Relaxed structures: Pt

Films of Pt with (11-20) faces were cut to different thicknesses. Each has the bulk's composition, and bare surfaces. The in-plane lattice was held at the bulk's, and all atoms relaxed.

The (11-20) surface of Pt (P63/mmc), 9.7 Å film, relaxed in PBE (VASP):
14
Lattice="4.7679 0 0 0 4.7811 0 0 0 21.2729" pbc="T T F"
Pt 3.576 0.673 6.666
Pt 1.192 4.108 6.666
Pt 1.192 1.703 7.745
Pt 3.576 3.078 7.745
Pt 3.576 0.743 9.313
Pt 1.192 4.038 9.313
Pt 1.192 1.647 10.636
Pt 3.576 3.135 10.636
Pt 3.576 0.743 11.96
Pt 1.192 4.038 11.96
Pt 1.192 1.703 13.528
Pt 3.576 3.078 13.528
Pt 3.576 0.673 14.606
Pt 1.192 4.108 14.606
